Crystal record: Ta2Pd18InGa3 (I4/mmm)

This crystal was derived from TaPd9Ga2 (P4/mmm) by rearranging the Ga and Ta atoms into a pattern of space group I4/mmm, then replacing 25% of the Ga by In in an ordered pattern.

We optimised the atoms and lattice with plane-wave r2SCAN, keeping the symmetry. We then ran the hybrid HSE06 on the result. For comparison we relaxed it with PBEsol.

Computing times, on virtual CPUs of a shared Intel Xeon server
Method | k-points | One run
r2SCAN | 6×6×6 | 2.3 min on 4 CPUs
PBEsol | 6×6×6 | 2.9 min on 2 CPUs
HSE06 | 6×6×6 | 4 min on 16 CPUs
HSE03 | 6×6×6 | 4 min on 16 CPUs
One run is the wall time to compute the 24-atom cell from scratch, at fixed geometry with those k-points, plus any analysis of its bands, orbitals and charges, which differs between methods.

HSE06 tends to make a metal's bands too wide and its moments too large, so a GGA is often nearer to measurement. The density of states is a broadened average over interpolated bands, and can be 20% or more from the value at the Fermi level itself.

data_Ta2Pd18InGa3
_symmetry_space_group_name_H-M 'I4/mmm'
_symmetry_Int_Tables_number 139
_cell_length_a 5.547
_cell_length_b 5.547
_cell_length_c 23.51
_cell_angle_alpha 90
_cell_angle_beta 90
_cell_angle_gamma 90
loop_
_atom_site_label
_atom_site_fract_x
_atom_site_fract_y
_atom_site_fract_z
In1 0 0 0
Ga1 0 0 0.5
Ga2 0 0 0.1668
Ta1 0 0 0.3354
Pd1 0 0.5 0.168
Pd2 0.2532 0.2532 0.086
Pd3 0 0.5 0
Pd4 0.25 0.25 0.25

Property | Method and value
Formation energy (eV/atom) | r2SCAN gives −0.499, PBEsol gives −0.516
Volume per atom (Å³) | r2SCAN gives 15.07, PBEsol gives 14.79
Density of states within 0.4 eV of E_F (states/eV per atom) | r2SCAN gives 0.42, HSE06 gives 0.24, PBEsol gives 0.46

It has no band gap in r2SCAN, and the states at the Fermi level are mainly Pd d. It has none in HSE06 or HSE03 either.

At 0 K, the machine-learned potential MACE-MPA-0 finds it unstable, with imaginary vibration at the zone centre (down to 30i cm⁻¹). Its r2SCAN energy of mixing from TaPd9Ga2 and TaPd9In2 in the I4/mmm structure is +4 meV/atom.